Relaxed structures: ZrTi2N3

Films of ZrTi2N3 with (10-10) faces were cut to different thicknesses. Each has the bulk's composition, and bare surfaces. Indices refer to the conventional cell of the ordered crystal (P-3m1). On the cubic axes of the simpler crystal in which Ti and Zr aren't told apart, (10-10) is of the type {211}. The in-plane lattice was held at the bulk's, and all atoms relaxed.

ZrTi2N3 (P-3m1), relaxed in r2SCAN (VASP):
{"group": "P-3m1", "cell": {"a": 3.087, "c": 7.548}, "sites": [["N", "1b", 0, 0, 0.5], ["N", "2d", "1/3", "2/3", 0.817], ["Ti", "2d", "1/3", "2/3", 0.3411], ["Zr", "1a", 0, 0, 0]]}

The (10-10) surface of ZrTi2N3 (P-3m1), 5.3 Å film, relaxed in r2SCAN (VASP):
12
Lattice="3.0866 0 0 0 7.5486 0 0 0 17.4213" pbc="T T F"
N 0 6.229 6.629
Ti 0 2.549 6.8
Zr 1.543 7.402 7.233
N 1.543 3.661 7.441
Ti 0 4.986 8.078
N 0 1.328 8.295
N 1.543 6.22 9.127
Ti 1.543 2.563 9.343
N 0 3.888 9.98
Zr 0 0.146 10.189
Ti 1.543 4.999 10.621
N 1.543 1.32 10.792

The (10-10) surface of ZrTi2N3 (P-3m1), 8.0 Å film, relaxed in r2SCAN (VASP):
18
Lattice="3.0866 0 0 0 7.5486 0 0 0 20.074" pbc="T T F"
N 0 6.215 6.631
Ti 0 2.624 6.784
Zr 1.543 7.409 7.142
N 1.543 3.701 7.444
Ti 0 5.014 8.184
N 0 1.354 8.26
N 1.543 6.247 9.069
Ti 1.543 2.576 9.249
Zr 0 0 10.037
N 0 3.774 10.037
Ti 1.543 4.972 10.825
N 1.543 1.302 11.005
N 0 6.194 11.814
Ti 0 2.535 11.891
N 1.543 3.847 12.63
Zr 1.543 0.14 12.932
Ti 0 4.925 13.29
N 0 1.334 13.443

The (10-10) surface of ZrTi2N3 (P-3m1), 10.6 Å film, relaxed in r2SCAN (VASP):
24
Lattice="3.0866 0 0 0 7.5486 0 0 0 22.7268" pbc="T T F"
N 0 6.221 6.627
Ti 0 2.666 6.769
Zr 1.543 7.433 7.1
N 1.543 3.731 7.435
N 0 1.368 8.221
Ti 0 5.041 8.19
N 1.543 6.257 9.059
Ti 1.543 2.582 9.235
Zr 0 0.026 9.962
N 0 3.803 10.037
Ti 1.543 4.947 10.944
N 1.543 1.331 10.956
Ti 0 2.602 11.782
N 0 6.218 11.771
N 1.543 3.746 12.689
Zr 1.543 7.523 12.764
Ti 0 4.967 13.492
N 0 1.292 13.668
Ti 1.543 2.508 14.537
N 1.543 6.181 14.506
N 0 3.818 15.291
Zr 0 0.116 15.627
Ti 1.543 4.883 15.958
N 1.543 1.327 16.1
